Relaxed structures: HfV3Al2C2

In HfV3Al2C2, every Al atom was replaced by Si or Ga. Each began in the structure of HfV3Al2C2, and the atoms and the lattice relaxed within its symmetry.

HfV3Al2C2 (P3m1), relaxed in vdW-DF-cx (Quantum ESPRESSO):
{"group": "P3m1", "cell": {"a": 2.974, "c": 13.408}, "sites": [["Al", "1a", 0, 0, 0.7554], ["Al", "1c", "2/3", "1/3", 0.233], ["C", "1b", "1/3", "2/3", 0.5183], ["C", "1b", "1/3", "2/3", 0.9946], ["Hf", "1a", 0, 0, 0.4135], ["V", "1a", 0, 0, 0.0744], ["V", "1c", "2/3", "1/3", 0.5968], ["V", "1c", "2/3", "1/3", 0.914]]}

HfV3Al2C2 (P3m1), relaxed in mBEEF (VASP):
{"group": "P3m1", "cell": {"a": 2.981, "c": 13.359}, "sites": [["Al", "1a", 0, 0, 0.7551], ["Al", "1c", "2/3", "1/3", 0.2329], ["C", "1b", "1/3", "2/3", 0.5167], ["C", "1b", "1/3", "2/3", 0.9951], ["Hf", "1a", 0, 0, 0.4135], ["V", "1a", 0, 0, 0.076], ["V", "1c", "2/3", "1/3", 0.5968], ["V", "1c", "2/3", "1/3", 0.914]]}

HfV3Al2C2 (P3m1), relaxed in r2SCAN+SOC (our DFT code):
{"group": "P3m1", "cell": {"a": 2.981, "c": 13.466}, "sites": [["Al", "1a", 0, 0, 0.7553], ["Al", "1c", "2/3", "1/3", 0.2333], ["C", "1b", "1/3", "2/3", 0.5182], ["C", "1b", "1/3", "2/3", 0.9948], ["Hf", "1a", 0, 0, 0.4132], ["V", "1a", 0, 0, 0.0747], ["V", "1c", "2/3", "1/3", 0.5963], ["V", "1c", "2/3", "1/3", 0.9142]]}

HfV3Al2C2 (P3m1), relaxed in rev-vdW-DF2 (CP2K):
{"group": "P3m1", "cell": {"a": 2.998, "c": 13.453}, "sites": [["Al", "1a", 0, 0, 0.7553], ["Al", "1c", "2/3", "1/3", 0.2331], ["C", "1b", "1/3", "2/3", 0.5179], ["C", "1b", "1/3", "2/3", 0.9944], ["Hf", "1a", 0, 0, 0.4142], ["V", "1a", 0, 0, 0.0744], ["V", "1c", "2/3", "1/3", 0.5968], ["V", "1c", "2/3", "1/3", 0.9137]]}

HfV3Si2C2 (P3m1), relaxed in PBEsol (our DFT code):
{"group": "P3m1", "cell": {"a": 3.003, "c": 12.29}, "sites": [["C", "1b", "1/3", "2/3", 0.5194], ["C", "1b", "1/3", "2/3", 0.9933], ["Hf", "1a", 0, 0, 0.4076], ["Si", "1a", 0, 0, 0.7564], ["Si", "1c", "2/3", "1/3", 0.2318], ["V", "1a", 0, 0, 0.08], ["V", "1c", "2/3", "1/3", 0.6059], ["V", "1c", "2/3", "1/3", 0.9057]]}

HfV3Si2C2 (P3m1), relaxed in r2SCAN+SOC (our DFT code):
{"group": "P3m1", "cell": {"a": 3.035, "c": 12.242}, "sites": [["C", "1b", "1/3", "2/3", 0.5193], ["C", "1b", "1/3", "2/3", 0.9933], ["Hf", "1a", 0, 0, 0.4072], ["Si", "1a", 0, 0, 0.7566], ["Si", "1c", "2/3", "1/3", 0.2318], ["V", "1a", 0, 0, 0.0806], ["V", "1c", "2/3", "1/3", 0.6066], ["V", "1c", "2/3", "1/3", 0.9047]]}

HfV3Si2C2 (P3m1), relaxed in HSE06 (our DFT code):
{"group": "P3m1", "cell": {"a": 3.025, "c": 12.129}, "sites": [["C", "1b", "1/3", "2/3", 0.5214], ["C", "1b", "1/3", "2/3", 0.9925], ["Hf", "1a", 0, 0, 0.408], ["Si", "1a", 0, 0, 0.7573], ["Si", "1c", "2/3", "1/3", 0.2299], ["V", "1a", 0, 0, 0.0793], ["V", "1c", "2/3", "1/3", 0.6077], ["V", "1c", "2/3", "1/3", 0.9039]]}

HfV3Ga2C2 (P3m1), relaxed in PBEsol (our DFT code):
{"group": "P3m1", "cell": {"a": 2.989, "c": 13.065}, "sites": [["C", "1b", "1/3", "2/3", 0.5178], ["C", "1b", "1/3", "2/3", 0.9947], ["Ga", "1a", 0, 0, 0.7557], ["Ga", "1c", "2/3", "1/3", 0.2334], ["Hf", "1a", 0, 0, 0.4121], ["V", "1a", 0, 0, 0.075], ["V", "1c", "2/3", "1/3", 0.5976], ["V", "1c", "2/3", "1/3", 0.9137]]}

HfV3Ga2C2 (P3m1), relaxed in vdW-DF-cx (Quantum ESPRESSO):
{"group": "P3m1", "cell": {"a": 2.994, "c": 13.042}, "sites": [["C", "1b", "1/3", "2/3", 0.5178], ["C", "1b", "1/3", "2/3", 0.9948], ["Ga", "1a", 0, 0, 0.7557], ["Ga", "1c", "2/3", "1/3", 0.2335], ["Hf", "1a", 0, 0, 0.4116], ["V", "1a", 0, 0, 0.0755], ["V", "1c", "2/3", "1/3", 0.598], ["V", "1c", "2/3", "1/3", 0.9132]]}

HfV3Ga2C2 (P3m1), relaxed in mBEEF (VASP):
{"group": "P3m1", "cell": {"a": 3.001, "c": 13.028}, "sites": [["C", "1b", "1/3", "2/3", 0.5175], ["C", "1b", "1/3", "2/3", 0.9947], ["Ga", "1a", 0, 0, 0.7563], ["Ga", "1c", "2/3", "1/3", 0.2316], ["Hf", "1a", 0, 0, 0.4127], ["V", "1a", 0, 0, 0.0754], ["V", "1c", "2/3", "1/3", 0.5989], ["V", "1c", "2/3", "1/3", 0.9129]]}

HfV3Ga2C2 (P3m1), relaxed in r2SCAN+SOC (our DFT code):
{"group": "P3m1", "cell": {"a": 3.01, "c": 13.104}, "sites": [["C", "1b", "1/3", "2/3", 0.5176], ["C", "1b", "1/3", "2/3", 0.995], ["Ga", "1a", 0, 0, 0.7557], ["Ga", "1c", "2/3", "1/3", 0.2336], ["Hf", "1a", 0, 0, 0.4116], ["V", "1a", 0, 0, 0.0753], ["V", "1c", "2/3", "1/3", 0.5974], ["V", "1c", "2/3", "1/3", 0.9138]]}

HfV3Ga2C2 (P3m1), relaxed in HSE06 (our DFT code):
{"group": "P3m1", "cell": {"a": 2.991, "c": 13.12}, "sites": [["C", "1b", "1/3", "2/3", 0.5194], ["C", "1b", "1/3", "2/3", 0.9946], ["Ga", "1a", 0, 0, 0.7561], ["Ga", "1c", "2/3", "1/3", 0.232], ["Hf", "1a", 0, 0, 0.4121], ["V", "1a", 0, 0, 0.0739], ["V", "1c", "2/3", "1/3", 0.5977], ["V", "1c", "2/3", "1/3", 0.9142]]}

HfV3Ga2C2 (P3m1), relaxed in rev-vdW-DF2 (CP2K):
{"group": "P3m1", "cell": {"a": 3.023, "c": 13.124}, "sites": [["C", "1b", "1/3", "2/3", 0.517], ["C", "1b", "1/3", "2/3", 0.9948], ["Ga", "1a", 0, 0, 0.7561], ["Ga", "1c", "2/3", "1/3", 0.2335], ["Hf", "1a", 0, 0, 0.4124], ["V", "1a", 0, 0, 0.0751], ["V", "1c", "2/3", "1/3", 0.5975], ["V", "1c", "2/3", "1/3", 0.9136]]}

HfV3Ga2C2 (P3m1), held on the lattice of HfV3Al2C2, relaxed in r2SCAN (our DFT code):
{"group": "P3m1", "cell": {"a": 2.982, "c": 13.471}, "sites": [["C", "1b", "1/3", "2/3", 0.5183], ["C", "1b", "1/3", "2/3", 0.995], ["Ga", "1a", 0, 0, 0.7554], ["Ga", "1c", "2/3", "1/3", 0.2335], ["Hf", "1a", 0, 0, 0.4124], ["V", "1a", 0, 0, 0.0749], ["V", "1c", "2/3", "1/3", 0.5963], ["V", "1c", "2/3", "1/3", 0.9143]]}

HfV3Ga2C2 (P3m1), held on the lattice of HfV3Al2C2, relaxed in PBEsol (our DFT code):
{"group": "P3m1", "cell": {"a": 2.969, "c": 13.398}, "sites": [["C", "1b", "1/3", "2/3", 0.5181], ["C", "1b", "1/3", "2/3", 0.9948], ["Ga", "1a", 0, 0, 0.7555], ["Ga", "1c", "2/3", "1/3", 0.2334], ["Hf", "1a", 0, 0, 0.4129], ["V", "1a", 0, 0, 0.0745], ["V", "1c", "2/3", "1/3", 0.5965], ["V", "1c", "2/3", "1/3", 0.9143]]}

HfV3Ga2C2 (P3m1), held on the lattice of HfV3Al2C2, relaxed in r2SCAN+SOC (our DFT code):
{"group": "P3m1", "cell": {"a": 2.981, "c": 13.466}, "sites": [["C", "1b", "1/3", "2/3", 0.5181], ["C", "1b", "1/3", "2/3", 0.995], ["Ga", "1a", 0, 0, 0.7554], ["Ga", "1c", "2/3", "1/3", 0.2336], ["Hf", "1a", 0, 0, 0.4124], ["V", "1a", 0, 0, 0.075], ["V", "1c", "2/3", "1/3", 0.5962], ["V", "1c", "2/3", "1/3", 0.9143]]}

HfV3Ga2C2 (P3m1), held on the lattice of HfV3Al2C2, relaxed in HSE06 (our DFT code):
{"group": "P3m1", "cell": {"a": 2.971, "c": 13.382}, "sites": [["C", "1b", "1/3", "2/3", 0.5197], ["C", "1b", "1/3", "2/3", 0.9946], ["Ga", "1a", 0, 0, 0.7559], ["Ga", "1c", "2/3", "1/3", 0.232], ["Hf", "1a", 0, 0, 0.4127], ["V", "1a", 0, 0, 0.0735], ["V", "1c", "2/3", "1/3", 0.5968], ["V", "1c", "2/3", "1/3", 0.9148]]}
